Computed properties of Zn6STe5 (C222)

Zn6STe5 was modelled from Cd6STe5 (C222; itself made from CdTe by substitution) by replacing Cd by Zn.

Method
We optimised the atoms and lattice with plane-wave r2SCAN in our DFT code, keeping the symmetry. We then ran the hybrid HSE06 (VASP) on the result.

Computing times, on virtual CPUs of a shared AMD EPYC server
Method | k-points | One run
r2SCAN (our DFT code) | 4×4×4 | 97 s on 1 CPU
r2SCAN+rVV10 (our DFT code) | 4×4×4 | 45 s on 1 CPU
r2SCAN-L (VASP) | 4×4×4 | not given
r2SCANh (VASP) | 2×2×2 | not given
HSE06 (VASP) | 2×2×2 | not given
One run is the wall time to compute the 12-atom cell from scratch, at fixed geometry with those k-points, plus any analysis of its bands, orbitals and charges, which differs between methods.

Spin-orbit coupling is left out of the properties listed below, though the crystal holds Te. The formation energy's elemental references include the S8 molecule. For the thermal conductivity, force constants were fitted to randomly displaced supercells, with k-meshes of their own, for the phonons' Boltzmann equation with three-phonon, four-phonon and isotope scattering. The crystal is perfect, ordered and at its 0 K volume, and conduction and scattering by electrons are left out. With r2SCAN or PBEsol, half of about 90 measured crystals came within a fifth and nine in ten within a factor of 2, not counting the softest and most anharmonic, for which no value is given. A random alloy can conduct several times less than an ordered one, and tens of times less if its masses differ widely. A learned potential lacks long-range dipole forces, and is typically 10 to 25% from DFT.

Structure
data_Zn6STe5
_symmetry_space_group_name_H-M 'C222'
_symmetry_Int_Tables_number 21
_cell_length_a 6
_cell_length_b 17.94
_cell_length_c 5.996
_cell_angle_alpha 90
_cell_angle_beta 90
_cell_angle_gamma 90
loop_
_atom_site_label
_atom_site_fract_x
_atom_site_fract_y
_atom_site_fract_z
S1 0 0 0
Zn1 0.2668 0.5764 0.2297
Zn2 0.25 0.25 0.259
Te1 0 0.3352 0
Te2 0 0.1617 0.5
Te3 0 0.5 0.5

Properties
Band gap (eV): r2SCAN gives 1.70, HSE06 gives 2.16
Formation energy (eV/atom): r2SCAN gives −0.610
Volume per atom (Å³): r2SCAN gives 26.89
Mean lattice thermal conductivity at 300 K (W/(m K)): r2SCAN gives 9.35

In r2SCAN the gap is direct; the valence edge is mainly Te p; the conduction edge is mainly Zn s and Te s. LDA in the program VASP disagrees on the band gap, giving 0.98 eV. PBEsol in our DFT code disagrees on the formation energy, giving −0.448 eV/atom.

Stability
At 0 K, r2SCAN finds no imaginary vibration at the zone centre.